Relaxed structures: CuGaTe2

In CuGaTe2, a fraction x of the Ga atoms was replaced by Al. Every composition used one cell of 12 atoms with 3 of these sites, and the atoms and the lattice relaxed.

CuGaTe2 (P3m1), relaxed in r2SCAN (our DFT code):
{"group": "P3m1", "cell": {"a": 4.266, "c": 6.998}, "sites": [["Cu", "1a", 0, 0, 0.9984], ["Ga", "1c", "2/3", "1/3", 0.4539], ["Te", "1a", 0, 0, 0.6228], ["Te", "1c", "2/3", "1/3", 0.0878]]}

CuGaTe2 (P3m1), relaxed in PBEsol (our DFT code):
{"group": "P3m1", "cell": {"a": 4.233, "c": 6.941}, "sites": [["Cu", "1a", 0, 0, 0.0014], ["Ga", "1c", "2/3", "1/3", 0.5455], ["Te", "1a", 0, 0, 0.3747], ["Te", "1c", "2/3", "1/3", 0.9156]]}

CuGaTe2 (P3m1), relaxed in PBEsol+D3(BJ) (VASP):
{"group": "P3m1", "cell": {"a": 4.18, "c": 6.872}, "sites": [["Cu", "1a", 0, 0, 0.9979], ["Ga", "1c", "2/3", "1/3", 0.4544], ["Te", "1a", 0, 0, 0.626], ["Te", "1c", "2/3", "1/3", 0.0844]]}

CuGaTe2 (P3m1), relaxed in rev-vdW-DF2 (CP2K):
{"group": "P3m1", "cell": {"a": 4.325, "c": 7.099}, "sites": [["Cu", "1a", 0, 0, 0.0008], ["Ga", "1c", "2/3", "1/3", 0.4539], ["Te", "1a", 0, 0, 0.6234], ["Te", "1c", "2/3", "1/3", 0.0846]]}

Cu3AlGa2Te6 (P31m), relaxed in PBEsol (our DFT code):
{"group": "P31m", "cell": {"a": 7.328, "c": 6.952}, "sites": [["Al", "1a", 0, 0, 0.4575], ["Cu", "3c", 0, 0.3333, 0.9987], ["Ga", "2b", "1/3", "2/3", 0.4523], ["Te", "1a", 0, 0, 0.0893], ["Te", "2b", "1/3", "2/3", 0.0829], ["Te", "3c", 0, 0.332, 0.625]]}

Cu3AlGa2Te6 (P31m), relaxed in PBEsol+D3(BJ) (VASP):
{"group": "P31m", "cell": {"a": 7.238, "c": 6.88}, "sites": [["Al", "1a", 0, 0, 0.4572], ["Cu", "3c", 0, "1/3", 0.9978], ["Ga", "2b", "1/3", "2/3", 0.4525], ["Te", "1a", 0, 0, 0.0884], ["Te", "2b", "1/3", "2/3", 0.0832], ["Te", "3c", 0, 0.3325, 0.6259]]}

Cu3AlGa2Te6 (P31m), relaxed in rev-vdW-DF2 (CP2K):
{"group": "P31m", "cell": {"a": 7.485, "c": 7.097}, "sites": [["Al", "1a", 0, 0, 0.4589], ["Cu", "3c", 0, 0.3326, 0.0021], ["Ga", "2b", "1/3", "2/3", 0.4507], ["Te", "1a", 0, 0, 0.0937], ["Te", "2b", "1/3", "2/3", 0.081], ["Te", "3c", 0, 0.3294, 0.6221]]}

Cu3Al2GaTe6 (P31m), relaxed in PBEsol (our DFT code):
{"group": "P31m", "cell": {"a": 7.326, "c": 6.961}, "sites": [["Al", "2b", "1/3", "2/3", 0.4555], ["Cu", "3c", 0, 0.3336, 0.9991], ["Ga", "1a", 0, 0, 0.4496], ["Te", "1a", 0, 0, 0.0804], ["Te", "2b", "1/3", "2/3", 0.0882], ["Te", "3c", 0, 0.3356, 0.6246]]}

CuAlTe2 (P3m1), relaxed in r2SCAN (our DFT code):
{"group": "P3m1", "cell": {"a": 4.263, "c": 7.017}, "sites": [["Al", "1c", "2/3", "1/3", 0.4521], ["Cu", "1a", 0, 0, 0.9998], ["Te", "1a", 0, 0, 0.6208], ["Te", "1c", "2/3", "1/3", 0.0901]]}

CuAlTe2 (P3m1), relaxed in PBEsol+D3(BJ) (VASP):
{"group": "P3m1", "cell": {"a": 4.182, "c": 6.892}, "sites": [["Al", "1c", "2/3", "1/3", 0.4528], ["Cu", "1a", 0, 0, 0.9987], ["Te", "1a", 0, 0, 0.6254], ["Te", "1c", "2/3", "1/3", 0.0859]]}

CuAlTe2 (P3m1), relaxed in rev-vdW-DF2 (CP2K):
{"group": "P3m1", "cell": {"a": 4.31, "c": 7.085}, "sites": [["Al", "1c", "2/3", "1/3", 0.5491], ["Cu", "1a", 0, 0, 0.9962], ["Te", "1a", 0, 0, 0.3795], ["Te", "1c", "2/3", "1/3", 0.9124]]}
